Crystal record: Pb2GeSi (R3m)

Pb2GeSi was derived from Sn2GeSi (R3m; itself made from Si by substitution) by replacing Sn by Pb.

Method
The geometry is from LDA (Quantum ESPRESSO, 80 Ry cutoff) under symmetry constraints. Values from the machine-learned potential MACE-MPA-0, TPSS (VASP) and PBE (VASP) follow a separate relaxation.

Computing times, on virtual CPUs of a shared server
Method | k-points | One run
LDA (Quantum ESPRESSO) | 11×11×11 | 4.4 min on 8 CPUs
PBE (VASP) | 11×11×11 | not given
TPSS (VASP) | 11×11×11 | not given
MACE-MPA-0 | n/a | under 1 s on 1 CPU
One run is the wall time to compute the 4-atom cell from scratch, at fixed geometry with those k-points, plus any analysis of its bands, orbitals and charges, which differs between methods.

The cell's proportions changed by 52% as it relaxed. A machine-learned potential finds that this structure, once disturbed, distorts and gains at least 13 meV per atom. The density of states is a broadened average over interpolated bands, and can be 20% or more from the value at the Fermi level itself. The Fermi velocity is from interpolated bands, which at times puts it 10 to 20% too low.

Properties
Formation energy (eV/atom): LDA gives 0.241, MACE-MPA-0 gives 0.209, PBE gives 0.235
Volume per atom (Å³): LDA gives 26.69, MACE-MPA-0 gives 29.46, TPSS gives 28.42, PBE gives 29.19
Bulk modulus (GPa): MACE-MPA-0 gives 41
Density of states at E_F (states/eV per atom): LDA gives 0.52, TPSS gives 0.54, PBE gives 0.56
Mean Fermi velocity (10⁵ m/s): LDA gives 8.0, TPSS gives 7.8, PBE gives 7.4

It has no band gap in LDA.

Stability
At 0 K, MACE-MPA-0 finds it unstable, with imaginary vibration in a supercell of 64 atoms (down to 38i cm⁻¹). In LDA it is unstable against its elements.

Structure
The crystal is trigonal (R3m). Its primitive cell in POSCAR format:
Pb2GeSi
1.0
0 -3.1573 -1.8229
0 3.1573 -1.8229
9.2741 1.0524 1.8229
Si Ge Pb
1 1 2
Direct
0.7564 0.8782 0.6346
0.4914 0.2457 0.7372
0.6934 0.3467 0.04
0.5588 0.7794 0.3382